Relaxed structures: TaMoN

In TaMoN, every Ta atom was replaced by Ti or W. Each began in the structure of TaMoN, and the atoms and the lattice relaxed within its symmetry.

TaMoN (R3m), relaxed in PBEsol (our DFT code):
{"group": "R3m", "cell": {"a": 2.94, "c": 14.982}, "sites": [["Mo", "3a", 0, 0, 0.7529], ["N", "3a", 0, 0, 0.0018], ["Ta", "3a", 0, 0, 0.2453]]}

TaMoN (R3m), relaxed in LDA (VASP):
{"group": "R3m", "cell": {"a": 2.926, "c": 14.919}, "sites": [["Mo", "3a", 0, 0, 0.7529], ["N", "3a", 0, 0, 0.0019], ["Ta", "3a", 0, 0, 0.2452]]}

TiMoN (R3m), unstable to distortion according to a learned potential, relaxed in PBEsol (our DFT code):
{"group": "R3m", "cell": {"a": 2.963, "c": 14.137}, "sites": [["Mo", "3a", 0, 0, 0.2496], ["N", "3a", 0, 0, 0.0018], ["Ti", "3a", 0, 0, 0.7486]]}

TiMoN (R3m), unstable to distortion according to a learned potential, relaxed in LDA (VASP):
{"group": "R3m", "cell": {"a": 2.947, "c": 14.048}, "sites": [["Mo", "3a", 0, 0, 0.7504], ["N", "3a", 0, 0, 0.9984], ["Ti", "3a", 0, 0, 0.2512]]}

TiMoN (R3m), unstable to distortion according to a learned potential, relaxed in r2SCAN (our DFT code):
{"group": "R3m", "cell": {"a": 2.968, "c": 14.325}, "sites": [["Mo", "3a", 0, 0, 0.7516], ["N", "3a", 0, 0, 0.9975], ["Ti", "3a", 0, 0, 0.2509]]}

WMoN (R3m), relaxed in LDA (VASP):
{"group": "R3m", "cell": {"a": 2.861, "c": 14.821}, "sites": [["Mo", "3a", 0, 0, 0.2427], ["N", "3a", 0, 0, 0.9998], ["W", "3a", 0, 0, 0.7575]]}

WMoN (R3m), held on the lattice of TaMoN, relaxed in PBEsol (our DFT code):
{"group": "R3m", "cell": {"a": 2.94, "c": 14.983}, "sites": [["Mo", "3a", 0, 0, 0.2429], ["N", "3a", 0, 0, 0.0002], ["W", "3a", 0, 0, 0.7569]]}

WMoN (R3m), held on the lattice of TaMoN, relaxed in LDA (VASP):
{"group": "R3m", "cell": {"a": 2.926, "c": 14.918}, "sites": [["Mo", "3a", 0, 0, 0.757], ["N", "3a", 0, 0, 0], ["W", "3a", 0, 0, 0.243]]}

WMoN (R3m), held on the lattice of TaMoN, relaxed in r2SCAN (our DFT code):
{"group": "R3m", "cell": {"a": 2.933, "c": 15.286}, "sites": [["Mo", "3a", 0, 0, 0.7577], ["N", "3a", 0, 0, 0.9995], ["W", "3a", 0, 0, 0.2428]]}
